Relaxed structures: TiZrGe2

In TiZrGe2 at 5 GPa, every Ti atom was replaced by V, Hf, Ta or W. Each began in the structure of TiZrGe2, and the atoms and the lattice relaxed at 5 GPa within its symmetry.

VZrGe2 (Cmmm), at 5 GPa, relaxed in r2SCAN (VASP):
{"group": "Cmmm", "cell": {"a": 3.675, "b": 4.658, "c": 7.498}, "sites": [["Ge", "4l", 0, 0.5, 0.2717], ["V", "2d", 0, 0, 0.5], ["Zr", "2a", 0, 0, 0]]}

VZrGe2 (Cmmm), at 5 GPa, relaxed in PBE (GPAW):
{"group": "Cmmm", "cell": {"a": 3.692, "b": 4.651, "c": 7.552}, "sites": [["Ge", "4l", 0, 0.5, 0.2712], ["V", "2d", 0, 0, 0.5], ["Zr", "2a", 0, 0, 0]]}

HfZrGe2 (Cmmm), at 5 GPa, relaxed in r2SCAN (VASP):
{"group": "Cmmm", "cell": {"a": 3.905, "b": 4.931, "c": 7.552}, "sites": [["Ge", "4l", 0, 0.5, 0.2528], ["Hf", "2d", 0, 0, 0.5], ["Zr", "2a", 0, 0, 0]]}

HfZrGe2 (Cmmm), at 5 GPa, relaxed in PBE (GPAW):
{"group": "Cmmm", "cell": {"a": 3.928, "b": 4.9, "c": 7.627}, "sites": [["Ge", "4l", 0, 0.5, 0.2513], ["Hf", "2d", 0, 0, 0.5], ["Zr", "2a", 0, 0, 0]]}

TaZrGe2 (Cmmm), at 5 GPa, relaxed in r2SCAN (VASP):
{"group": "Cmmm", "cell": {"a": 3.752, "b": 4.83, "c": 7.625}, "sites": [["Ge", "4l", 0, 0.5, 0.258], ["Ta", "2d", 0, 0, 0.5], ["Zr", "2a", 0, 0, 0]]}

TaZrGe2 (Cmmm), at 5 GPa, relaxed in PBE (GPAW):
{"group": "Cmmm", "cell": {"a": 3.763, "b": 4.827, "c": 7.681}, "sites": [["Ge", "4l", 0, 0.5, 0.257], ["Ta", "2d", 0, 0, 0.5], ["Zr", "2a", 0, 0, 0]]}

WZrGe2 (P4/mmm), at 5 GPa, relaxed in r2SCAN (VASP):
{"group": "P4/mmm", "cell": {"a": 3.147, "c": 6.617}, "sites": [["Ge", "2h", 0.5, 0.5, 0.2814], ["W", "1b", 0, 0, 0.5], ["Zr", "1a", 0, 0, 0]]}

WZrGe2 (P4/mmm), at 5 GPa, relaxed in PBE (GPAW):
{"group": "P4/mmm", "cell": {"a": 3.155, "c": 6.66}, "sites": [["Ge", "2h", 0.5, 0.5, 0.2793], ["W", "1b", 0, 0, 0.5], ["Zr", "1a", 0, 0, 0]]}
